Relaxed structures: GaAs

In GaAs, a fraction x of the As atoms was replaced by N. Every composition used one cell of 8 atoms with 4 of these sites, and the atoms and the lattice relaxed.

GaAs (F-43m), relaxed in PBE+D3 (GPAW):
{"group": "F-43m", "cell": {"a": 5.73}, "sites": [["As", "4c", 0.25, 0.25, 0.25], ["Ga", "4a", 0, 0, 0]]}

GaAs (F-43m), relaxed in optB88-vdW (SIESTA):
{"group": "F-43m", "cell": {"a": 5.784}, "sites": [["As", "4c", 0.25, 0.25, 0.25], ["Ga", "4a", 0, 0, 0]]}

Ga4As3N (P-43m), relaxed in PBE+D3 (GPAW):
{"group": "P-43m", "cell": {"a": 5.435}, "sites": [["As", "3d", 0, 0, 0.5], ["Ga", "4e", 0.2778, 0.2778, 0.2778], ["N", "1b", 0.5, 0.5, 0.5]]}

Ga2AsN (P-4m2), relaxed in PBE+D3 (GPAW):
{"group": "P-4m2", "cell": {"a": 3.631, "c": 5.17}, "sites": [["As", "1c", 0.5, 0.5, 0.5], ["Ga", "2g", 0, 0.5, 0.1974], ["N", "1a", 0, 0, 0]]}

Ga2AsN (P-4m2), relaxed in r2SCAN+D4 (VASP):
{"group": "P-4m2", "cell": {"a": 3.593, "c": 5.052}, "sites": [["As", "1c", 0.5, 0.5, 0.5], ["Ga", "2g", 0, 0.5, 0.1986], ["N", "1a", 0, 0, 0]]}

Ga2AsN (P-4m2), relaxed in optB88-vdW (SIESTA):
{"group": "P-4m2", "cell": {"a": 3.671, "c": 5.193}, "sites": [["As", "1c", 0.5, 0.5, 0.5], ["Ga", "2g", 0, 0.5, 0.1999], ["N", "1a", 0, 0, 0]]}

Ga4AsN3 (P-43m), relaxed in PBE+D3 (GPAW):
{"group": "P-43m", "cell": {"a": 4.87}, "sites": [["As", "1b", 0.5, 0.5, 0.5], ["Ga", "4e", 0.2268, 0.2268, 0.2268], ["N", "3d", 0, 0, 0.5]]}

GaN (F-43m), relaxed in PBE+D3 (GPAW):
{"group": "F-43m", "cell": {"a": 4.576}, "sites": [["Ga", "4a", 0, 0, 0], ["N", "4c", 0.25, 0.25, 0.25]]}

GaN (F-43m), relaxed in r2SCAN+D4 (VASP):
{"group": "F-43m", "cell": {"a": 4.493}, "sites": [["Ga", "4a", 0, 0, 0], ["N", "4c", 0.25, 0.25, 0.25]]}

GaN (F-43m), relaxed in optB88-vdW (SIESTA):
{"group": "F-43m", "cell": {"a": 4.563}, "sites": [["Ga", "4a", 0, 0, 0], ["N", "4c", 0.25, 0.25, 0.25]]}
